Relaxed structures: Cd3Zn3Se2Te4

In Cd3Zn3Se2Te4, one Cd atom in 12 (site 1 of 3) was replaced by Ga or Hg. All runs used one cell of 48 atoms, in which the atoms and the lattice relaxed.

Cd3Zn3Se2Te4 (P3m1), relaxed in r2SCAN:
{"group": "P3m1", "cell": {"a": 4.363, "c": 21.68}, "sites": [["Cd", "1a", 0, 0, 0.336], ["Cd", "1c", "2/3", "1/3", 0.1518], ["Cd", "1c", "2/3", "1/3", 0.4984], ["Se", "1c", "2/3", "1/3", 0.0296], ["Se", "1c", "2/3", "1/3", 0.3766], ["Te", "1a", 0, 0, 0.2057], ["Te", "1a", 0, 0, 0.552], ["Te", "1a", 0, 0, 0.8766], ["Te", "1c", "2/3", "1/3", 0.714], ["Zn", "1a", 0, 0, 0.6739], ["Zn", "1a", 0, 0, 0.999], ["Zn", "1c", "2/3", "1/3", 0.8363]]}

Cd3Zn3Se2Te4 (P3m1), relaxed in PBEsol:
{"group": "P3m1", "cell": {"a": 4.327, "c": 21.478}, "sites": [["Cd", "1a", 0, 0, 0.5017], ["Cd", "1a", 0, 0, 0.8482], ["Cd", "1b", "1/3", "2/3", 0.6641], ["Se", "1a", 0, 0, 0.6236], ["Se", "1a", 0, 0, 0.9704], ["Te", "1a", 0, 0, 0.2861], ["Te", "1b", "1/3", "2/3", 0.1233], ["Te", "1b", "1/3", "2/3", 0.4482], ["Te", "1b", "1/3", "2/3", 0.7943], ["Zn", "1a", 0, 0, 0.1635], ["Zn", "1b", "1/3", "2/3", 0.0005], ["Zn", "1b", "1/3", "2/3", 0.3261]]}

Cd3Zn3Se2Te4 (P3m1), relaxed in HSE06:
{"group": "P3m1", "cell": {"a": 4.381, "c": 21.714}, "sites": [["Cd", "1a", 0, 0, 0.3361], ["Cd", "1c", "2/3", "1/3", 0.1527], ["Cd", "1c", "2/3", "1/3", 0.4981], ["Se", "1c", "2/3", "1/3", 0.0305], ["Se", "1c", "2/3", "1/3", 0.3762], ["Te", "1a", 0, 0, 0.2057], ["Te", "1a", 0, 0, 0.5509], ["Te", "1a", 0, 0, 0.8767], ["Te", "1c", "2/3", "1/3", 0.7135], ["Zn", "1a", 0, 0, 0.6734], ["Zn", "1a", 0, 0, 0.9996], ["Zn", "1c", "2/3", "1/3", 0.8364]]}

Ga substituting for Cd (site 1 of 3) in Cd3Zn3Se2Te4 (P3m1), 1 in 12, relaxed in r2SCAN:
{"group": "P3m1", "cell": {"a": 8.729, "c": 21.647}, "sites": [["Cd", "1b", "1/3", "2/3", 0.5017], ["Cd", "1c", "2/3", "1/3", 0.6615], ["Cd", "3d", 0.167, 0.334, 0.6638], ["Cd", "3d", 0.333, 0.1665, 0.502], ["Cd", "3d", 0.3378, 0.1689, 0.8499], ["Ga", "1b", "1/3", "2/3", 0.8466], ["Se", "1b", "1/3", "2/3", 0.6242], ["Se", "1b", "1/3", "2/3", 0.9641], ["Se", "3d", 0.3319, 0.166, 0.6244], ["Se", "3d", 0.3338, 0.1669, 0.9711], ["Te", "1b", "1/3", "2/3", 0.2861], ["Te", "1c", "2/3", "1/3", 0.1238], ["Te", "1c", "2/3", "1/3", 0.4484], ["Te", "1c", "2/3", "1/3", 0.793], ["Te", "3d", 0.1666, 0.3332, 0.4482], ["Te", "3d", 0.1672, 0.3344, 0.1225], ["Te", "3d", 0.1706, 0.3412, 0.7971], ["Te", "3d", 0.3332, 0.1666, 0.2857], ["Zn", "1b", "1/3", "2/3", 0.1636], ["Zn", "1c", "2/3", "1/3", 0.0014], ["Zn", "1c", "2/3", "1/3", 0.3259], ["Zn", "3d", 0.1659, 0.3319, 0.9996], ["Zn", "3d", 0.1665, 0.333, 0.3259], ["Zn", "3d", 0.3327, 0.1663, 0.163]]}

Ga substituting for Cd (site 1 of 3) in Cd3Zn3Se2Te4 (P3m1), 1 in 12, relaxed in PBEsol:
{"group": "P3m1", "cell": {"a": 8.657, "c": 21.447}, "sites": [["Cd", "1b", "1/3", "2/3", 0.5018], ["Cd", "1c", "2/3", "1/3", 0.6613], ["Cd", "3d", 0.1671, 0.3343, 0.6639], ["Cd", "3d", 0.333, 0.1665, 0.5021], ["Cd", "3d", 0.3385, 0.1692, 0.85], ["Ga", "1b", "1/3", "2/3", 0.8461], ["Se", "1b", "1/3", "2/3", 0.6243], ["Se", "1b", "1/3", "2/3", 0.9638], ["Se", "3d", 0.3317, 0.1659, 0.6246], ["Se", "3d", 0.3339, 0.167, 0.9714], ["Te", "1b", "1/3", "2/3", 0.2863], ["Te", "1c", "2/3", "1/3", 0.1238], ["Te", "1c", "2/3", "1/3", 0.4486], ["Te", "1c", "2/3", "1/3", 0.7928], ["Te", "3d", 0.1666, 0.3332, 0.4484], ["Te", "3d", 0.1673, 0.3346, 0.1224], ["Te", "3d", 0.17, 0.34, 0.7971], ["Te", "3d", 0.3332, 0.1666, 0.2858], ["Zn", "1b", "1/3", "2/3", 0.1637], ["Zn", "1c", "2/3", "1/3", 0.001], ["Zn", "1c", "2/3", "1/3", 0.326], ["Zn", "3d", 0.1662, 0.3325, 0.9991], ["Zn", "3d", 0.1665, 0.3329, 0.3259], ["Zn", "3d", 0.3325, 0.1663, 0.1628]]}

Ga substituting for Cd (site 1 of 3) in Cd3Zn3Se2Te4 (P3m1), 1 in 12, relaxed in HSE06:
{"group": "P3m1", "cell": {"a": 8.762, "c": 21.708}, "sites": [["Cd", "1b", "1/3", "2/3", 0.5019], ["Cd", "1c", "2/3", "1/3", 0.6617], ["Cd", "3d", 0.1667, 0.3335, 0.6633], ["Cd", "3d", 0.3336, 0.1668, 0.5021], ["Cd", "3d", 0.3363, 0.1681, 0.8485], ["Ga", "1b", "1/3", "2/3", 0.8469], ["Se", "1b", "1/3", "2/3", 0.6244], ["Se", "1b", "1/3", "2/3", 0.9637], ["Se", "3d", 0.3329, 0.1664, 0.6244], ["Se", "3d", 0.3336, 0.1668, 0.9698], ["Te", "1b", "1/3", "2/3", 0.2865], ["Te", "1c", "2/3", "1/3", 0.1236], ["Te", "1c", "2/3", "1/3", 0.4491], ["Te", "1c", "2/3", "1/3", 0.7933], ["Te", "3d", 0.1666, 0.3332, 0.4493], ["Te", "3d", 0.167, 0.3341, 0.1226], ["Te", "3d", 0.1717, 0.3434, 0.7967], ["Te", "3d", 0.3331, 0.1666, 0.2864], ["Zn", "1b", "1/3", "2/3", 0.1637], ["Zn", "1c", "2/3", "1/3", 0.0008], ["Zn", "1c", "2/3", "1/3", 0.3265], ["Zn", "3d", 0.1655, 0.3311, 0.9994], ["Zn", "3d", 0.1666, 0.3332, 0.3267], ["Zn", "3d", 0.3328, 0.1664, 0.1634]]}

Hg substituting for Cd (site 1 of 3) in Cd3Zn3Se2Te4 (P3m1), 1 in 12, relaxed in r2SCAN:
{"group": "P3m1", "cell": {"a": 8.728, "c": 21.689}, "sites": [["Cd", "1b", "1/3", "2/3", 0.5016], ["Cd", "1c", "2/3", "1/3", 0.6638], ["Cd", "3d", 0.1667, 0.3334, 0.6639], ["Cd", "3d", 0.3334, 0.1667, 0.5015], ["Cd", "3d", 0.3343, 0.1671, 0.8486], ["Hg", "1b", "1/3", "2/3", 0.8477], ["Se", "1b", "1/3", "2/3", 0.6233], ["Se", "1b", "1/3", "2/3", 0.9707], ["Se", "3d", 0.3334, 0.1667, 0.6232], ["Se", "3d", 0.3334, 0.1667, 0.9706], ["Te", "1b", "1/3", "2/3", 0.286], ["Te", "1c", "2/3", "1/3", 0.1235], ["Te", "1c", "2/3", "1/3", 0.4479], ["Te", "1c", "2/3", "1/3", 0.7942], ["Te", "3d", 0.1656, 0.3312, 0.7942], ["Te", "3d", 0.1667, 0.3333, 0.1235], ["Te", "3d", 0.1667, 0.3334, 0.4479], ["Te", "3d", 0.3333, 0.1666, 0.286], ["Zn", "1b", "1/3", "2/3", 0.1637], ["Zn", "1c", "2/3", "1/3", 0.0011], ["Zn", "1c", "2/3", "1/3", 0.326], ["Zn", "3d", 0.1667, 0.3334, 0.3261], ["Zn", "3d", 0.1668, 0.3335, 0.001], ["Zn", "3d", 0.3333, 0.1666, 0.1637]]}

Hg substituting for Cd (site 1 of 3) in Cd3Zn3Se2Te4 (P3m1), 1 in 12, relaxed in PBEsol:
{"group": "P3m1", "cell": {"a": 8.656, "c": 21.487}, "sites": [["Cd", "1b", "1/3", "2/3", 0.5018], ["Cd", "1c", "2/3", "1/3", 0.6639], ["Cd", "3d", 0.1666, 0.3333, 0.6639], ["Cd", "3d", 0.3334, 0.1667, 0.5016], ["Cd", "3d", 0.3344, 0.1672, 0.8485], ["Hg", "1b", "1/3", "2/3", 0.8475], ["Se", "1b", "1/3", "2/3", 0.6236], ["Se", "1b", "1/3", "2/3", 0.9706], ["Se", "3d", 0.3334, 0.1667, 0.6234], ["Se", "3d", 0.3334, 0.1667, 0.9706], ["Te", "1b", "1/3", "2/3", 0.2861], ["Te", "1c", "2/3", "1/3", 0.1235], ["Te", "1c", "2/3", "1/3", 0.448], ["Te", "1c", "2/3", "1/3", 0.7942], ["Te", "3d", 0.1655, 0.3309, 0.7942], ["Te", "3d", 0.1667, 0.3334, 0.1234], ["Te", "3d", 0.1667, 0.3334, 0.4481], ["Te", "3d", 0.3333, 0.1666, 0.2861], ["Zn", "1b", "1/3", "2/3", 0.1636], ["Zn", "1c", "2/3", "1/3", 0.0006], ["Zn", "1c", "2/3", "1/3", 0.326], ["Zn", "3d", 0.1667, 0.3334, 0.3261], ["Zn", "3d", 0.1668, 0.3336, 0.0005], ["Zn", "3d", 0.3333, 0.1666, 0.1636]]}

Hg substituting for Cd (site 1 of 3) in Cd3Zn3Se2Te4 (P3m1), 1 in 12, relaxed in HSE06:
{"group": "P3m1", "cell": {"a": 8.762, "c": 21.718}, "sites": [["Cd", "1a", 0, 0, 0.3363], ["Cd", "1c", "2/3", "1/3", 0.4981], ["Cd", "3d", 0.1662, 0.3324, 0.1523], ["Cd", "3d", 0.1667, 0.3333, 0.4982], ["Cd", "3d", 0.5, 0, 0.3362], ["Hg", "1c", "2/3", "1/3", 0.1537], ["Se", "1c", "2/3", "1/3", 0.0307], ["Se", "1c", "2/3", "1/3", 0.3762], ["Se", "3d", 0.1666, 0.3332, 0.0303], ["Se", "3d", 0.1667, 0.3333, 0.3763], ["Te", "1a", 0, 0, 0.2059], ["Te", "1a", 0, 0, 0.551], ["Te", "1a", 0, 0, 0.8766], ["Te", "1c", "2/3", "1/3", 0.7135], ["Te", "3d", 0.0018, 0.5009, 0.2058], ["Te", "3d", 0.1667, 0.3334, 0.7135], ["Te", "3d", 0.5, 0.0001, 0.5509], ["Te", "3d", 0.5, 0.0001, 0.8767], ["Zn", "1a", 0, 0, 0.6734], ["Zn", "1a", 0, 0, 0.9995], ["Zn", "1c", "2/3", "1/3", 0.8363], ["Zn", "3d", 0.1667, 0.3334, 0.8364], ["Zn", "3d", 0.5, 0, 0.6733], ["Zn", "3d", 0.5002, 0.0005, 0.9996]]}
